Tetragonal Mo8N5 from first principles

This crystal was modelled from Ti8N5 (P-4m2) by replacing Ti by Mo.

Method
The geometry is from r2SCAN (VASP, 520 eV cutoff) under symmetry constraints. Values from PBEsol (Quantum ESPRESSO) and the machine-learned potential PET-OMat-S follow a separate relaxation.

Computing times, on virtual CPUs of a shared AMD EPYC server
Method | k-points | One run
r2SCAN (VASP) | 7×7×4 | not given
r2SCAN (GPAW) | 7×7×4 | 6.9 min on 8 CPUs
PBEsol (Quantum ESPRESSO) | 7×7×4 | not given
r2SCAN+rVV10 (VASP) | 7×7×4 | not given
PET-OMat-S | n/a | under 1 s on 1 CPU
One run is the wall time to compute the 13-atom cell from scratch, at fixed geometry with those k-points, plus any analysis of its bands, orbitals and charges, which differs between methods.

A machine-learned potential finds that this structure, once disturbed, distorts and gains at least 6 meV per atom. The density of states is a broadened average over interpolated bands, and can be 20% or more from the value at the Fermi level itself.

Structure
The crystal is tetragonal (P-4m2). Its primitive cell in extended XYZ format, in Å:
13
Lattice="0 -4.1993 0 4.1993 0 0 0 0 8.5145" pbc="T T T"
N 2.1 -2.1 0
N 0 0 4.257
N 2.1 0 6.554
N 0 -2.1 1.961
N 0 0 0
Mo 0 0 6.339
Mo 2.1 -2.1 2.224
Mo 0 -2.1 8.21
Mo 2.1 0 4.429
Mo 0 0 2.176
Mo 2.1 -2.1 6.29
Mo 2.1 0 0.305
Mo 0 -2.1 4.085

Properties
Property | Method and value
Formation energy (eV/atom) | r2SCAN gives −0.335, PBEsol gives −0.432, PET-OMat-S gives −0.296
Volume per atom (Å³) | r2SCAN gives 11.55, PBEsol gives 11.26, PET-OMat-S gives 11.59
Density of states within 0.4 eV of E_F (states/eV per atom) | r2SCAN gives 0.57, PBEsol gives 0.59

It has no band gap in r2SCAN, and the states at the Fermi level are mainly Mo d.

Stability
At 0 K, PET-OMat-S finds it unstable, with imaginary vibration at the zone centre (down to 156i cm⁻¹).